Relaxed structures: TiCoNi2Al2

One point defect at a time was put into TiCoNi2Al2: Al vacancy (next to 4 Al, 4 Co, 4 Ni and 2 Ti); Ni vacancy (next to 6 Al, 2 Co, 4 Ni and 2 Ti). The perfect cell has 24 atoms. Its lattice was held, and the atoms relaxed.

A neutral Al vacancy (next to 4 Al, 4 Co, 4 Ni and 2 Ti) in TiCoNi2Al2 (Amm2), 24-atom cell, relaxed in PBEsol (VASP):
23
Lattice="-5.678 4.153 0 -5.678 -4.153 0 2.839 -2.0765 6.1424" pbc="T T T"
Al -7.097 2.076 0.022
Al -4.258 -4.153 2.027
Ni -8.513 -2.072 2.049
Ni -5.681 -2.081 2.049
Al -7.086 -0.025 1.996
Al -1.431 0.025 1.996
Ni -2.857 -2.078 2.067
Al -4.258 0 2.058
Ni -5.66 2.078 2.067
Ni -2.808 -4.147 4.03
Ni -0.031 -0.006 4.03
Ti -7.097 -2.076 4.144
Ni -5.659 0.008 4.1
Ni -2.858 -0.008 4.1
Ti -4.266 -2.144 4.22
Ti -1.419 -2.076 4.155
Ti -4.251 2.144 4.22
Al -1.488 -4.152 6.138
Co -0.021 -2.122 6.098
Co -5.699 -2.029 6.089
Co -2.818 -2.031 6.098
Al -1.351 -0.001 6.138
Co -2.818 2.029 6.089

A neutral Ni vacancy (next to 6 Al, 2 Co, 4 Ni and 2 Ti) in TiCoNi2Al2 (Amm2), 24-atom cell, relaxed in PBEsol (VASP):
23
Lattice="-5.678 4.153 0 -5.678 -4.153 0 2.839 -2.0765 6.1424" pbc="T T T"
Al -4.26 -2.074 0.001
Al -7.096 2.074 0.001
Al -7.127 -2.076 0.087
Al -4.229 2.076 0.087
Al -4.251 -4.185 2.039
Ni -5.61 -2.054 2.043
Ni -2.839 -2.076 2.013
Al -7.132 -0.039 2.029
Al -4.224 0.039 2.029
Al -1.427 0.032 2.039
Ni -5.745 2.054 2.043
Ni -2.853 -4.136 4.141
Ti -7.122 -2.085 4.112
Ti -4.261 -2.084 4.14
Ti -1.417 -2.069 4.14
Ni -5.678 0 4.081
Ni -2.825 -0.017 4.141
Ti -4.234 2.085 4.112
Ni 0 0 4.153
Co -5.702 -2.054 6.038
Co 0.024 -2.099 6.038
Co -2.839 -2.076 6.074
Co -2.839 2.076 6.085
